Relaxed structures: MoNiB2

Films of MoNiB2 with (001) faces were cut to different thicknesses. Each has the bulk's composition, and bare surfaces. Indices refer to the conventional cell of the ordered crystal (Pnma). The in-plane lattice was held at the bulk's, and all atoms relaxed.

The (001) surface of MoNiB2 (Pnma), 4.5 Å film, relaxed in r2SCAN:
8
Lattice="5.2859 0 0 0 3.1097 0 0 0 16.553" pbc="T T F"
Ni 1.878 2.332 6.543
B 0.949 0.777 7.448
B 2.807 0.777 7.448
Mo 4.521 2.332 7.546
Mo 1.878 2.332 9.007
B 0.164 0.777 9.105
B 3.592 0.777 9.105
Ni 4.521 2.332 10.01

The (001) surface of MoNiB2 (Pnma), 4.5 Å film, relaxed in PBEsol:
8
Lattice="5.2704 0 0 0 3.1015 0 0 0 16.553" pbc="T T F"
Ni 1.873 2.326 6.536
B 0.949 0.775 7.453
B 2.796 0.775 7.453
Mo 4.508 2.326 7.547
Mo 1.873 2.326 9.006
B 0.161 0.775 9.1
B 3.584 0.775 9.1
Ni 4.508 2.326 10.017

The (001) surface of MoNiB2 (Pnma), 8.9 Å film, relaxed in r2SCAN:
16
Lattice="5.2859 0 0 0 3.1097 0 0 0 21.021" pbc="T T F"
Ni 1.901 2.332 6.558
B 0.995 0.777 7.435
B 2.847 0.777 7.399
Mo 4.551 2.332 7.541
B 0.151 0.777 9.017
B 3.631 0.777 9.038
Mo 1.928 2.332 9.085
Ni 4.431 2.332 10.067
Ni 0.855 0.777 10.954
Mo 3.358 0.777 11.936
B 1.655 2.332 11.983
B 5.135 2.332 12.004
Mo 0.735 0.777 13.48
B 2.439 2.332 13.622
B 4.291 2.332 13.586
Ni 3.385 0.777 14.463

The (001) surface of MoNiB2 (Pnma), 8.9 Å film, relaxed in PBEsol:
16
Lattice="5.2704 0 0 0 3.1015 0 0 0 21.021" pbc="T T F"
Ni 1.891 2.326 6.562
B 2.834 0.775 7.416
B 0.991 0.775 7.451
Mo 4.535 2.326 7.552
B 0.149 0.775 9.024
B 3.618 0.775 9.046
Mo 1.92 2.326 9.093
Ni 4.413 2.326 10.071
Ni 0.857 0.775 10.95
Mo 3.35 0.775 11.928
B 1.653 2.326 11.975
B 5.121 2.326 11.997
Mo 0.736 0.775 13.469
B 2.437 2.326 13.605
B 4.279 2.326 13.57
Ni 3.379 0.775 14.459

The (001) surface of MoNiB2 (Pnma), 13.4 Å film, relaxed in r2SCAN:
24
Lattice="5.2859 0 0 0 3.1097 0 0 0 25.489" pbc="T T F"
Ni 1.889 2.332 6.545
B 0.986 0.777 7.424
B 2.836 0.777 7.383
Mo 4.539 2.332 7.532
B 0.143 0.777 9.008
B 3.62 0.777 9.023
Mo 1.914 2.332 9.075
Ni 4.424 2.332 10.053
Ni 0.843 0.777 10.958
Mo 3.351 0.777 11.953
B 1.627 2.332 11.966
B 5.126 2.332 11.97
Mo 0.708 0.777 13.536
B 2.483 2.332 13.519
B 4.27 2.332 13.523
Ni 3.486 0.777 14.531
Ni 1.781 2.332 15.436
Mo 4.557 2.332 16.414
B 0.977 0.777 16.466
B 2.786 0.777 16.481
Mo 1.896 2.332 17.957
B 0.193 0.777 18.106
B 3.629 0.777 18.065
Ni 4.532 2.332 18.944

The (001) surface of MoNiB2 (Pnma), 13.4 Å film, relaxed in PBEsol:
24
Lattice="5.2704 0 0 0 3.1015 0 0 0 25.489" pbc="T T F"
Ni 1.881 2.326 6.561
B 2.825 0.775 7.412
B 0.983 0.775 7.451
Mo 4.525 2.326 7.554
B 0.142 0.775 9.026
B 3.608 0.775 9.042
Mo 1.908 2.326 9.094
Ni 4.408 2.326 10.068
Ni 0.844 0.775 10.965
Mo 3.344 0.775 11.95
B 1.626 2.326 11.968
B 5.114 2.326 11.975
Mo 0.709 0.775 13.539
B 2.479 2.326 13.514
B 4.261 2.326 13.521
Ni 3.479 0.775 14.524
Ni 1.773 2.326 15.421
B 0.973 0.775 16.447
Mo 4.543 2.326 16.395
B 2.778 0.775 16.463
Mo 1.89 2.326 17.935
B 3.619 0.775 18.038
B 0.19 0.775 18.077
Ni 4.516 2.326 18.928
